Relaxed structures: In4Ga3AlSe8

One point defect at a time was put into In4Ga3AlSe8: Ga vacancy (site 3 of 3); Se vacancy (next to 2 Ga); Se vacancy (next to 1 Al and 1 Ga). The perfect cell has 32 atoms. Its lattice was held, and the atoms relaxed.

A neutral Ga vacancy (site 3 of 3) in In4Ga3AlSe8 (P-42m), 32-atom cell, relaxed in r2SCAN:
{"group": "I-4m2", "cell": {"a": 11.637, "c": 12.179}, "sites": [["Al", "2a", 0, 0, 0], ["Al", "2b", 0, 0, 0.5], ["Ga", "2c", 0, 0.5, 0.25], ["Ga", "4e", 0, 0, 0.2525], ["Ga", "4f", 0, 0.5, 0.5124], ["In", "16j", 0.2335, 0.2538, 0.8731], ["Se", "8i", 0, 0.1596, 0.1262], ["Se", "8i", 0, 0.1619, 0.6215], ["Se", "8i", 0, 0.3287, 0.8785], ["Se", "8i", 0, 0.3405, 0.3791]]}

A neutral Ga vacancy (site 3 of 3) in In4Ga3AlSe8 (P-42m), 32-atom cell, relaxed in PBEsol:
{"group": "I-4m2", "cell": {"a": 11.443, "c": 12.084}, "sites": [["Al", "2a", 0, 0, 0], ["Al", "2b", 0, 0, 0.5], ["Ga", "2c", 0, 0.5, 0.25], ["Ga", "4e", 0, 0, 0.2522], ["Ga", "4f", 0, 0.5, 0.5153], ["In", "16j", 0.2383, 0.2525, 0.8737], ["Se", "8i", 0, 0.1639, 0.1261], ["Se", "8i", 0, 0.166, 0.6216], ["Se", "8i", 0, 0.3243, 0.8774], ["Se", "8i", 0, 0.337, 0.3798]]}

A neutral Se vacancy (next to 2 Ga) in In4Ga3AlSe8 (P-42m), 32-atom cell, relaxed in r2SCAN:
31
Lattice="0 8.2284 6.0894 0 -8.2284 6.0894 8.2284 0 -6.0894" pbc="T T T"
Se 6.868 -1.36 -1.61
In 8.175 -4.141 -1.496
In 4.087 -0.053 -1.496
In 8.174 4.085 -1.548
Se 5.458 2.881 -1.364
Ga 4.194 -4.034 -0.099
Ga 8.155 -0.074 -0.004
Ga 0.001 0.001 0
Ga 4.171 4.171 0.296
Se 6.916 -6.897 1.538
Se 5.461 -2.767 1.522
Se 1.331 -1.313 1.538
In 4.046 0.065 1.522
Se 6.861 1.255 1.537
Se 2.603 2.603 1.526
Ga 4.171 4.171 2.749
Al 8.152 -0.076 3.049
Al 0.001 0.001 3.044
Ga 4.194 -4.035 3.143
Se 5.46 2.882 4.408
Se 2.882 5.46 4.408
Se 1.274 -6.954 4.496
In 4.085 -0.054 4.541
Se 6.867 -1.361 4.624
Se 1.275 1.275 4.607
Se 2.881 -2.77 4.725
In 0.065 -4.182 7.611
Se 1.255 -1.367 7.627
In 4.06 0.176 7.611
Se 2.883 2.883 7.611
In 0.176 4.06 7.611

A neutral Se vacancy (next to 2 Ga) in In4Ga3AlSe8 (P-42m), 32-atom cell, relaxed in PBEsol:
31
Lattice="0 8.0917 6.0421 0 -8.0917 6.0421 8.0917 0 -6.0421" pbc="T T T"
Se 6.747 -1.345 -1.594
In 8.08 -4.047 -1.476
In 4.045 -0.012 -1.476
In 8.079 4.043 -1.538
Se 5.379 2.779 -1.362
Ga 0.021 0.021 0
Ga 8.043 -0.048 -0.005
Ga 4.076 4.076 0.283
Se 6.771 -6.746 1.523
Se 5.384 -2.707 1.509
Se 1.346 -1.321 1.523
In 3.99 0.029 1.513
Se 6.729 1.284 1.524
Se 2.51 2.51 1.518
Ga 4.079 4.079 2.737
Al 8.038 -0.054 3.024
Al 0.026 0.026 3.016
Ga 4.099 -3.993 3.113
Se 5.381 2.779 4.379
Se 2.779 5.381 4.379
Se 1.307 -6.785 4.461
In 4.043 -0.013 4.504
Se 6.741 -1.351 4.583
Se 1.311 1.311 4.57
Se 2.779 -2.713 4.68
Ga 4.099 4.099 5.947
In 0.029 -4.102 7.556
Se 1.284 -1.363 7.566
In 3.996 0.114 7.555
Se 2.784 2.784 7.552
In 0.114 3.996 7.555

A neutral Se vacancy (next to 1 Al and 1 Ga) in In4Ga3AlSe8 (P-42m), 32-atom cell, relaxed in r2SCAN:
31
Lattice="0 8.2284 6.0894 0 -8.2284 6.0894 8.2284 0 -6.0894" pbc="T T T"
Al 8.136 -0.093 -2.84
In 8.167 -4.057 -1.514
Se 6.734 -1.494 -1.51
In 4.171 -0.061 -1.514
Se 5.38 2.743 -1.523
In 8.178 4.271 -1.509
Ga 4.115 -4.113 0.003
Ga 4.044 4.044 0.005
Ga 0.073 0.073 0.086
Se 7 1.336 1.39
In 4.106 0.002 1.507
Se 5.401 5.401 1.47
Se 5.399 -2.83 1.578
Se 2.752 2.752 1.599
In 8.185 4.032 1.561
Se 6.984 -6.891 1.677
Se 1.337 -1.244 1.677
Ga 4.041 -4.187 3.042
Ga 4.121 4.121 3.05
Se 1.335 -6.894 4.552
Se 2.743 -2.848 4.566
Se 6.99 -1.239 4.557
In 4.271 -0.051 4.58
Se 5.456 2.797 4.573
Se 2.797 5.456 4.573
Ga 0.209 0.209 5.756
Se 1.336 -1.228 7.48
Se 2.744 2.744 7.542
In 0.002 -4.122 7.597
In 4.032 -0.043 7.65
Al 0.064 0.064 9.04

A neutral Se vacancy (next to 1 Al and 1 Ga) in In4Ga3AlSe8 (P-42m), 32-atom cell, relaxed in PBEsol:
31
Lattice="0 8.0917 6.0421 0 -8.0917 6.0421 8.0917 0 -6.0421" pbc="T T T"
Al 7.987 -0.105 -2.827
In 8.044 -4.017 -1.494
Se 6.587 -1.505 -1.483
In 4.075 -0.048 -1.494
Se 5.337 2.679 -1.515
In 8.051 4.14 -1.493
Ga 4.06 -4.032 -0.001
Ga 4 4 0.003
Ga 0.049 0.049 0.075
Se 6.833 1.329 1.38
In 4.064 0.019 1.497
Se 5.364 5.364 1.462
Se 5.356 -2.735 1.56
Se 2.695 2.695 1.577
In 8.071 4.002 1.56
Se 6.818 -6.761 1.654
Se 1.331 -1.274 1.654
Ga 3.991 -4.101 3.014
Ga 4.069 4.069 3.025
Se 1.33 -6.762 4.513
Se 2.679 -2.754 4.527
Se 6.823 -1.269 4.52
In 4.14 -0.041 4.549
Se 5.399 2.72 4.534
Se 2.72 5.399 4.534
Ga 0.198 0.198 5.719
Se 1.329 -1.258 7.423
In 0.019 -4.028 7.539
Se 2.681 2.681 7.487
In 4.002 -0.021 7.602
Al 0.041 0.041 8.971
